Sr5Ni14B10 (Fmmm)

The starting structure is that of Sr5Rh14B10 (Fmmm), with Rh replaced by Ni.

VASP relaxed the atoms and the lattice in PBE, with PBE PAW potentials (B, Ni_pv, Sr_sv), a 520 eV cutoff, Gaussian smearing of 0.1 eV and 6×6×6 k-points along the computed cell's own vectors. The spins are collinear and spin–orbit coupling is left out, so no moment has an orbital part. An atom's moment is the part within a sphere round it, so the atoms' moments needn't add up to the cell's.

Computing times, on virtual CPUs of a shared Intel Xeon server
Method | k-points | Work | Runs | Total CPU time
PBE (VASP) | 6×6×6 | 1 cell of 29 atoms, relaxed | 9 | 29 h
A total includes any relaxation, mostly from another method's geometry, and further runs for band edges, spin states, other properties or references, whose cells and meshes can differ.

The PBE formation energy is against the pure elements, each relaxed by the same method, and has no fitted corrections. In a test on known compounds, such values lay typically 0.05 eV per atom from measured enthalpies, and over 0.18 in one case of ten. It doesn't show whether the crystal is stable against other compounds.

The crystal is orthorhombic (Fmmm). Its 29-atom cell in POSCAR format:
Sr5Ni14B10
1.0
5.263 0 0
-2.6315 -4.6906 0
-2.6315 0 -14.2089
B Ni Sr
10 14 5
Direct
0.9694 0.3403 0.5986
0.0306 0.6597 0.4014
0.3709 0.3403 0.4014
0.6291 0.6597 0.5986
0.0648 0.3328 0.7969
0.9352 0.6672 0.2031
0.2679 0.3328 0.2031
0.7321 0.6672 0.7969
0.1638 0.3275 0
0.8362 0.6725 0
0.25 0.5 0.5
0.75 0.5 0.5
0.3479 0.5 0.6958
0.1521 0.5 0.3042
0.6521 0.5 0.3042
0.8479 0.5 0.6958
0.4498 0.5 0.8996
0.0502 0.5 0.1004
0.5502 0.5 0.1004
0.9498 0.5 0.8996
0.1538 0 0.3076
0.8462 0 0.6924
0.0535 0 0.1069
0.9465 0 0.8931
0.2882 0 0.5764
0.7118 0 0.4236
0.3954 0 0.7909
0.6046 0 0.2091
0.5 0 0

Spin moments in μB, in the same order of atoms:
PBE: 0.00 0.00 0.00 0.00 0.00 0.00 0.00 0.00 0.00 0.00 0.00 0.00 0.00 0.00 0.00 0.00 0.00 0.00 0.00 0.00 0.00 0.00 0.00 0.00 0.00 0.00 0.00 0.00 0.00

Net spin moment of the 29-atom cell: PBE gives 0.00 μB
Formation energy: PBE gives −0.181 eV/atom
Volume: PBE gives 12.10 Å³ per atom

In PBE the state given has no atom with a moment of 0.1 μB or more, and no gap or one of under 0.1 eV. Its spins started with sizes of 1.5 μB on Ni. The crystal was first relaxed from a start with parallel spins, and two other patterns of signs were then tried at that geometry. Both ended with much the same moments as the first. An order that wasn't tried may lie lower. The relaxation kept the symmetry of the atoms and their starting spins. Any distortions of under 0.02 Å were then averaged out.